Relaxed structures: Bi5SbSeTe8

Sheets with different numbers of (001) layers were taken from layered Bi5SbSeTe8, stacked as in the bulk. Indices refer to the conventional cell of the ordered crystal (Cm). Each sheet stands free in vacuum, and its atoms and in-plane lattice relaxed.

A sheet of Bi5SbSeTe8 (Cm), 1 layer, relaxed in PBE+D3(BJ):
15
Lattice="4.3049 0 0 -2.1524 11.2039 0 0 0 20.5193" pbc="T T F"
Te 0 2.56 6.511
Te 2.152 6.247 6.519
Te 0 9.864 6.629
Bi 2.152 1.256 8.235
Bi 0 5.03 8.293
Bi 2.152 8.637 8.418
Te 0 0.026 10.293
Te 2.152 3.735 10.303
Se 0 7.454 10.315
Sb 2.152 6.296 12.155
Bi 0 2.498 12.343
Bi 0 9.888 12.265
Te 0 5.151 13.887
Te 2.152 8.616 14.01
Te 2.152 1.169 14.06

A sheet of Bi5SbSeTe8 (Cm), 2 layers, relaxed in PBE+D3(BJ):
30
Lattice="4.319 0 0 -2.1595 11.2343 0 0 0 30.614" pbc="T T F"
Te 0 2.562 6.522
Te 2.16 6.27 6.517
Te 0 9.887 6.651
Bi 2.16 1.26 8.244
Bi 0 5.051 8.279
Bi 2.16 8.655 8.43
Te 0 0.012 10.293
Te 2.16 3.761 10.289
Se 0 7.461 10.33
Sb 2.16 6.308 12.16
Bi 0 2.514 12.298
Bi 0 9.904 12.262
Te 0 5.132 13.886
Te 2.16 1.194 14.02
Te 2.16 8.643 14.021
Te 0 0.018 16.627
Te 2.16 3.769 16.593
Te 0 7.401 16.751
Bi 0 2.533 18.37
Bi 0 9.977 18.375
Bi 2.16 6.146 18.528
Te 2.16 1.256 20.388
Se 0 4.963 20.404
Te 2.16 8.739 20.404
Sb 2.16 3.803 22.245
Bi 0 7.394 22.37
Bi 2.16 11.228 22.427
Te 0 2.655 23.966
Te 2.16 6.123 24.105
Te 0 9.903 24.139
